Relaxed structures: In5P2As2Sb

One point defect at a time was put into In5P2As2Sb: Sb-on-In antisite (next to 3 P and 1 Sb); In vacancy (next to 2 As and 2 P); H interstitial. The perfect cell has 30 atoms. Its lattice was held, and the atoms relaxed.

In5P2As2Sb (Cm), relaxed in PBEsol:
{"group": "Cm", "cell": {"a": 14.281, "b": 4.304, "c": 10.537, "beta": 119.57}, "sites": [["As", "2a", 0.0029, 0, 0.0109], ["As", "2a", 0.2971, 0.5, 0.1886], ["In", "2a", 0.0139, 0, 0.7692], ["In", "2a", 0.1028, 0.5, 0.1619], ["In", "2a", 0.1864, 0, 0.5471], ["In", "2a", 0.297, 0.5, 0.9381], ["In", "2a", 0.401, 0, 0.3347], ["P", "2a", 0.0984, 0.5, 0.4018], ["P", "2a", 0.2021, 0, 0.7996], ["Sb", "2a", 0.3983, 0, 0.5982]]}

A neutral Sb-on-In antisite (next to 3 P and 1 Sb) in In5P2As2Sb (Cm), 30-atom cell, relaxed in r2SCAN:
30
Lattice="-7.1731 -6.486 0.0033 -7.1731 6.486 0.0033 5.221 0 -9.2077" pbc="T T T"
As -1.989 -2.162 -9.059
As -9.115 -0.027 -9.146
As -1.942 2.189 -9.149
In -1.298 -4.372 -7.769
In -1.298 0.048 -7.769
In -1.315 4.324 -7.705
As 1.321 0.038 -7.457
As -5.852 2.124 -7.454
As -5.828 -2.162 -7.423
In -5.179 4.324 -6.175
In -5.074 -4.335 -6.093
In -5.074 0.011 -6.093
P -2.577 -4.518 -5.581
P -2.577 0.194 -5.581
P -2.696 4.324 -5.524
Sb -2.36 -2.162 -4.196
In -9.263 -0.085 -4.16
In -2.09 2.247 -4.163
Sb -6.668 4.324 -3.759
Sb -6.49 -4.269 -3.671
Sb -6.49 -0.055 -3.671
In -12.972 -0.011 -2.179
In -5.799 2.173 -2.183
In -5.726 -2.162 -2.022
P -10.418 -0.027 -1.859
P -3.245 2.189 -1.862
P -3.203 -2.162 -1.63
In -9.781 -2.162 -0.542
In -2.569 0.063 -0.521
In -9.742 2.099 -0.518

A neutral Sb-on-In antisite (next to 3 P and 1 Sb) in In5P2As2Sb (Cm), 30-atom cell, relaxed in PBEsol:
30
Lattice="-7.1404 -6.4554 0.0027 -7.1404 6.4554 0.0027 5.1966 0 -9.1661" pbc="T T T"
As -9.075 -0.028 -9.103
As -1.934 2.18 -9.106
As -1.987 -2.152 -9.017
In -1.293 -4.349 -7.731
In -1.293 0.046 -7.731
In -1.312 4.304 -7.664
As -5.803 -2.152 -7.394
As 1.316 0.04 -7.426
As -5.824 2.112 -7.423
In -5.15 4.304 -6.151
In -5.05 -4.311 -6.066
In -5.05 0.007 -6.066
P -2.565 -4.485 -5.548
P -2.565 0.182 -5.548
P -2.683 4.304 -5.496
Sb -2.342 -2.152 -4.173
In -9.223 -0.084 -4.141
In -2.083 2.236 -4.143
Sb -6.463 -4.246 -3.657
Sb -6.463 -0.058 -3.657
Sb -6.627 4.304 -3.745
In -12.913 -0.01 -2.172
In -5.772 2.162 -2.175
In -5.701 -2.152 -2.011
P -10.372 -0.026 -1.854
P -3.232 2.178 -1.857
P -3.191 -2.152 -1.626
In -9.741 -2.152 -0.548
In -2.558 0.066 -0.525
In -9.698 2.085 -0.523

A neutral In vacancy (next to 2 As and 2 P) in In5P2As2Sb (Cm), 30-atom cell, relaxed in r2SCAN:
29
Lattice="-7.1731 -6.486 0.0033 -7.1731 6.486 0.0033 5.221 0 -9.2077" pbc="T T T"
As -1.957 -2.16 -9.092
As 4.919 0 -9.145
As -1.957 2.16 -9.092
In -1.341 -4.404 -7.776
In -1.341 4.404 -7.776
In -1.221 0 -7.686
As 1.445 0 -7.716
As -5.848 -2.155 -7.46
As -5.848 2.155 -7.46
In -5.132 -4.401 -6.208
In -5.132 4.401 -6.208
In -5.103 0 -6.111
P -2.648 -4.32 -5.528
P -2.609 0 -5.483
P -2.648 4.32 -5.528
In -9.352 0 -4.183
In -2.185 -2.181 -4.099
In -2.185 2.181 -4.099
Sb -6.53 -4.36 -3.725
Sb -6.546 0 -3.674
Sb -6.53 4.36 -3.725
In -5.668 -2.173 -2.055
In -5.668 2.173 -2.055
In -12.989 0 -1.968
P -10.424 0 -1.834
P -3.169 -2.101 -1.745
P -3.169 2.101 -1.745
In -9.77 -2.186 -0.589
In -9.77 2.186 -0.589

A neutral In vacancy (next to 2 As and 2 P) in In5P2As2Sb (Cm), 30-atom cell, relaxed in PBEsol:
29
Lattice="-7.1404 -6.4554 0.0027 -7.1404 6.4554 0.0027 5.1966 0 -9.1661" pbc="T T T"
As -1.949 -2.149 -9.056
As 4.804 0 -9.103
As -1.949 2.149 -9.056
As 1.504 0 -7.796
In -1.351 -4.392 -7.74
In -1.179 0 -7.659
In -1.351 4.392 -7.74
As -5.829 -2.144 -7.426
As -5.829 2.144 -7.426
In -5.118 -4.408 -6.202
In -5.118 4.408 -6.202
In -5.064 0 -6.079
P -2.645 -4.293 -5.493
P -2.571 0 -5.459
P -2.645 4.293 -5.493
In -9.319 0 -4.161
In -2.182 -2.169 -4.059
In -2.182 2.169 -4.059
Sb -6.498 -4.337 -3.716
Sb -6.514 0 -3.652
Sb -6.498 4.337 -3.716
In -5.615 -2.175 -2.045
In -5.615 2.175 -2.045
In -12.963 0 -1.939
P -10.398 0 -1.821
P -3.121 -2.021 -1.687
P -3.121 2.021 -1.687
In -9.738 -2.187 -0.599
In -9.738 2.187 -0.599

A neutral H interstitial in In5P2As2Sb (Cm), 30-atom cell, relaxed in r2SCAN:
31
Lattice="-7.1731 -6.486 0.0033 -7.1731 6.486 0.0033 5.221 0 -9.2077" pbc="T T T"
As -1.96 2.237 -9.194
As -1.997 -2.127 -9.112
As -9.129 0.025 -9.104
In -1.279 0.08 -7.869
In -1.344 -4.285 -7.742
In -1.31 4.344 -7.738
As -5.845 -2.146 -7.475
As 1.332 0.041 -7.51
As -5.9 2.194 -7.469
In -5.142 4.358 -6.178
In -5.153 -4.306 -6.123
In -5.237 0.037 -6.136
P -2.728 0.421 -5.771
P -2.663 4.38 -5.558
P -2.667 -4.408 -5.545
H -2.406 -0.755 -4.965
In -9.305 -0.025 -4.169
In -2.125 2.324 -4.156
In -2.06 -2.547 -3.95
Sb -6.542 -4.311 -3.701
Sb -6.536 0.006 -3.67
Sb -6.492 4.365 -3.728
In -5.735 2.201 -2.18
In -5.787 -2.171 -2.117
In -12.955 0.025 -2.114
P -10.413 0.017 -1.854
P -3.207 2.182 -1.851
P -3.259 -2.18 -1.757
In -9.779 -2.135 -0.575
In -2.552 0.022 -0.586
In -9.772 2.136 -0.523

A neutral H interstitial in In5P2As2Sb (Cm), 30-atom cell, relaxed in PBEsol:
31
Lattice="-7.1404 -6.4554 0.0027 -7.1404 6.4554 0.0027 5.1966 0 -9.1661" pbc="T T T"
As -1.957 2.228 -9.151
As -1.993 -2.118 -9.075
As -9.095 0.028 -9.058
In -1.276 0.076 -7.832
In -1.332 -4.262 -7.707
In -1.307 4.323 -7.7
As 1.325 0.042 -7.484
As -5.822 -2.137 -7.449
As -5.865 2.174 -7.435
In -5.115 4.336 -6.165
In -5.134 -4.285 -6.1
In -5.207 0.023 -6.101
P -2.709 0.404 -5.736
P -2.658 -4.384 -5.526
P -2.652 4.36 -5.534
H -2.354 -0.761 -4.913
In -9.271 -0.023 -4.154
In -2.121 2.312 -4.138
In -2.029 -2.577 -3.903
Sb -6.517 -4.288 -3.689
Sb -6.517 0.012 -3.654
Sb -6.452 4.361 -3.719
In -5.716 2.198 -2.172
In -5.768 -2.157 -2.112
In -12.898 0.037 -2.096
P -10.369 0.022 -1.851
P -3.251 -2.16 -1.751
P -3.201 2.179 -1.848
In -9.738 -2.121 -0.582
In -2.544 0.032 -0.593
In -9.73 2.128 -0.529
